Relaxed structures: ScFeGe

In ScFeGe, every Sc atom was replaced by Mg, La or Hf. Each began in the structure of ScFeGe, and the atoms and the lattice relaxed within its symmetry.

ScFeGe (P-62m), spin-polarized, relaxed in PBEsol (VASP):
{"group": "P-62m", "cell": {"a": 6.378, "c": 3.898}, "sites": [["Fe", "3f", 0, 0.2269, 0], ["Ge", "1b", 0, 0, 0.5], ["Ge", "2c", "1/3", "2/3", 0], ["Sc", "3g", 0, 0.577, 0.5]]}

ScFeGe (P-62m), spin-polarized, relaxed in r2SCAN (VASP) (doubtful):
{"group": "P-62m", "cell": {"a": 6.582, "c": 3.952}, "sites": [["Fe", "3f", 0, 0.2294, 0], ["Ge", "1b", 0, 0, 0.5], ["Ge", "2c", "1/3", "2/3", 0], ["Sc", "3g", 0, 0.5837, 0.5]]}

MgFeGe (P-62m), spin-polarized, relaxed in r2SCAN (VASP) (doubtful):
{"group": "P-62m", "cell": {"a": 6.357, "c": 4.103}, "sites": [["Fe", "3f", 0, 0.2248, 0], ["Ge", "1b", 0, 0, 0.5], ["Ge", "2c", "1/3", "2/3", 0], ["Mg", "3g", 0, 0.5682, 0.5]]}

LaFeGe (P-62m), spin-polarized, unstable to distortion according to a learned potential, relaxed in r2SCAN (VASP):
{"group": "P-62m", "cell": {"a": 7.283, "c": 4.36}, "sites": [["Fe", "3f", 0, 0.1971, 0], ["Ge", "1b", 0, 0, 0.5], ["Ge", "2c", "1/3", "2/3", 0], ["La", "3g", 0, 0.5857, 0.5]]}

HfFeGe (P-62m), relaxed in PBEsol (VASP):
{"group": "P-62m", "cell": {"a": 6.438, "c": 3.676}, "sites": [["Fe", "3f", 0, 0.2394, 0], ["Ge", "1b", 0, 0, 0.5], ["Ge", "2c", "1/3", "2/3", 0], ["Hf", "3g", 0, 0.5835, 0.5]]}

HfFeGe (P-62m), relaxed in r2SCAN (VASP):
{"group": "P-62m", "cell": {"a": 6.493, "c": 3.667}, "sites": [["Fe", "3f", 0, 0.2406, 0], ["Ge", "1b", 0, 0, 0.5], ["Ge", "2c", "1/3", "2/3", 0], ["Hf", "3g", 0, 0.5863, 0.5]]}

LaFeGe (P-62m), held on the lattice of ScFeGe, spin-polarized, relaxed in PBEsol (VASP):
{"group": "P-62m", "cell": {"a": 6.378, "c": 3.898}, "sites": [["Fe", "3f", 0, 0.2217, 0], ["Ge", "1b", 0, 0, 0.5], ["Ge", "2c", "1/3", "2/3", 0], ["La", "3g", 0, 0.5674, 0.5]]}

LaFeGe (P-62m), held on the lattice of ScFeGe, spin-polarized, relaxed in r2SCAN (VASP) (doubtful):
{"group": "P-62m", "cell": {"a": 6.582, "c": 3.952}, "sites": [["Fe", "3f", 0, 0.2192, 0], ["Ge", "1b", 0, 0, 0.5], ["Ge", "2c", "1/3", "2/3", 0], ["La", "3g", 0, 0.5753, 0.5]]}
